Relaxed structures: CsI

Films of CsI with (110) faces were cut to different thicknesses. Each has the bulk's composition, and bare surfaces. The in-plane lattice was held at the bulk's, and all atoms relaxed.

The (110) surface of CsI (Fm-3m), 5.4 Å film, relaxed in PBEsol (VASP):
4
Lattice="7.6458 0 0 0 5.4064 0 0 0 15.7027" pbc="T T F"
I 0 2.703 6.571
Cs 3.823 2.703 6.684
Cs 0 0 9.019
I 3.823 0 9.132

The (110) surface of CsI (Fm-3m), 8.1 Å film, relaxed in PBEsol (VASP):
6
Lattice="7.6458 0 0 0 5.4064 0 0 0 18.4053" pbc="T T F"
I 0 2.703 6.556
Cs 3.823 2.703 6.61
Cs 0 0 9.203
I 3.823 0 9.203
I 0 2.703 11.85
Cs 3.823 2.703 11.795

The (110) surface of CsI (Fm-3m), 10.8 Å film, relaxed in PBEsol (VASP):
8
Lattice="7.6458 0 0 0 5.4064 0 0 0 21.108" pbc="T T F"
I 0 2.703 6.559
Cs 3.823 2.703 6.634
Cs 0 0 9.131
I 3.823 0 9.174
I 0 2.703 11.934
Cs 3.823 2.703 11.977
Cs 0 0 14.474
I 3.823 0 14.549

The (110) surface of CsI (Fm-3m), 13.5 Å film, relaxed in PBEsol (VASP):
10
Lattice="7.6458 0 0 0 5.4064 0 0 0 23.8107" pbc="T T F"
I 0 2.703 6.556
Cs 3.823 2.703 6.619
Cs 0 0 9.154
I 3.823 0 9.176
I 0 2.703 11.905
Cs 3.823 2.703 11.905
I 3.823 0 14.635
Cs 0 0 14.657
Cs 3.823 2.703 17.191
I 0 2.703 17.255
